Crystal record: Zn4Sn2SiGeO12 (R3)

Zn4Sn2SiGeO12 was built from Zn2SnGeO6 (R3; itself made from ZnSnO3 by substitution) by replacing 50% of the Ge by Si in an ordered pattern. Its cell repeats the parent's along one axis only, so it is a superlattice, whose gap and energy can be far from those of a well-mixed alloy.

PBE: plane-wave DFT (our DFT code), gave the structure
HSE06@PBE: hybrid DFT (GPAW), at the PBE geometry

Computing times, on virtual CPUs of a shared Intel Xeon (Granite Rapids) server
Method | k-points | One run
PBE (our DFT code) | 4×4×4 | 80 s on 1 CPU
r2SCAN (our DFT code) | 4×4×4 | 3.1 min on 2 CPUs
HSE06@PBE (GPAW) | 2×2×2 | not given
One run is the wall time to compute the 20-atom cell from scratch, at fixed geometry with those k-points, plus any analysis of its bands, orbitals and charges, which differs between methods.

Property | Method and value
Band gap (eV) | PBE gives 1.48, HSE06@PBE gives 3.26
Formation energy (eV/atom) | PBE gives −1.596
Volume per atom (Å³) | PBE gives 10.49
Bulk modulus (GPa) | PBE gives 188

In PBE the gap is nearly direct in this ordered cell; the valence edge is mainly O p; the conduction edge is mainly O s, Zn s and Sn s.

At 0 K, PBE finds no imaginary vibration at the zone centre.

The crystal is trigonal (R3). Its primitive cell in extended XYZ format, in Å:
20
Lattice="2.5838 4.4753 0 -5.1677 0 0 -2.5838 -1.4918 9.0689" pbc="T T T"
O -0.911 4.245 1.357
O -0.964 1.323 5.832
O 1.548 3.142 1.357
O -3.54 0.173 5.832
O -0.637 1.564 1.357
O -3.248 2.979 5.832
O -4.365 1.764 3.449
O -4.345 -1.264 8.059
O -1.929 -0.187 3.449
O -4.485 1.345 8.059
O -1.457 2.898 3.449
O -6.674 -0.081 8.059
Zn 0 2.984 5.28
Zn -2.584 1.492 0.799
Zn -2.584 1.492 7.5
Zn -5.168 0 2.979
Si 0 2.984 2.288
Ge -5.168 0 6.816
Sn -5.168 0 0.021
Sn -2.584 1.492 4.456